Magnetic moments of Ag2CrF5 (C2/c)

The starting structure is that of Li2MnF5 (C2/c), with Mn replaced by Cr, and Li replaced by Ag.

Method
VASP relaxed the atoms and the lattice in PBE+U, with PBE PAW potentials (F, Cr_pv, Ag), a 520 eV cutoff, Gaussian smearing of 0.05 eV, U = 3.7 eV on Cr d and 5×5×3 k-points along the computed cell's own vectors. r2SCAN was run once at that geometry, with no U, from the same starting spins. Its potential for Cr has the 3p shell in the core. The spins are collinear and spin–orbit coupling is left out, so no moment has an orbital part. An atom's moment is the part within a sphere round it, so the atoms' moments needn't add up to the cell's. In a test, such moments on V to Ni lay typically 0.2 to 0.4 μB from measured ordered moments. In a test, a search of spin orders like the one below ended with antiparallel spins for three in four known antiferromagnets, and with parallel ones for seven in eight ferromagnets.

Computing times, on virtual CPUs of a shared Intel Xeon server
Method | k-points | Work | Runs | Total CPU time
PBE+U (VASP) | 5×5×3 | 1 cell of 16 atoms, relaxed | 7 | 3.6 h
r2SCAN (VASP) | 5×5×3 | 1 cell of 16 atoms, fixed geometry | 1 | 2.8 h
A total includes any relaxation, mostly from another method's geometry, and further runs for band edges, spin states, other properties or references, whose cells and meshes can differ.

The atoms moved far, or the cell changed much in shape, as it relaxed. So its bonds may not be those of the starting structure. The PBE+U formation energy is against the pure elements, each relaxed by the same method but with no U on Cr. It includes the fitted corrections of Wang et al. (2021) that the Materials Project uses: −0.462 eV for each F and −1.999 eV for each Cr. In a test on known compounds, such values lay typically 0.05 eV per atom from measured enthalpies, and over 0.18 in one case of ten. It doesn't show whether the crystal is stable against other compounds.

Results
Property | Method and value
Net spin moment of the 16-atom cell | PBE+U gives 0.00 μB, r2SCAN gives 0.00 μB
Formation energy | PBE+U gives −2.161 eV/atom
Volume | PBE+U gives 14.60 Å³ per atom

In PBE+U the state given has antiparallel spins that cancel, and a gap at the computed k-points. Its spins started with sizes of 4 μB on Cr. The crystal was first relaxed from a start with parallel spins, and one other pattern of signs was then tried at that geometry. That lay 7 meV per atom of Cr below the first state, so it was relaxed in its turn and is the one given. The first had parallel spins, with a net moment of 6.00 μB for this cell. So small a difference leaves the true order open. The relaxation kept the symmetry of the atoms and their starting spins. Any distortions of under 0.02 Å were then averaged out.

Structure
The crystal is monoclinic (C2/c). Its 16-atom cell in extended XYZ format, in Å:
16
Lattice="5.5583 -2.8731 0.1383 5.5583 2.8731 0.1383 -2.9268 0 7.2385" pbc="T T T"
F 3.363 -2.662 5.567
F 4.827 2.662 1.948
F 6.812 1.446 0.537
F 2.841 1.446 3.359
F 1.378 -1.446 6.978
F 5.348 -1.446 4.156
F 6.856 -1.567 0.762
F 2.798 -1.567 3.134
F 1.334 1.567 6.753
F 5.392 1.567 4.381
Cr -1.463 0 3.619
Cr 0 0 0
Ag 6.251 0.071 2.512
Ag 4.788 -0.071 6.131
Ag 1.938 -0.071 5.003
Ag 3.402 0.071 1.384

Spin moments in μB, in the same order of atoms:
PBE+U: 0.00 0.00 0.00 0.00 0.00 0.00 0.00 0.00 0.00 0.00 2.92 −2.92 0.00 0.00 0.00 0.00
r2SCAN: 0.00 0.00 −0.01 0.01 −0.01 0.01 −0.01 0.01 −0.01 0.01 2.86 −2.86 0.00 0.00 0.00 0.00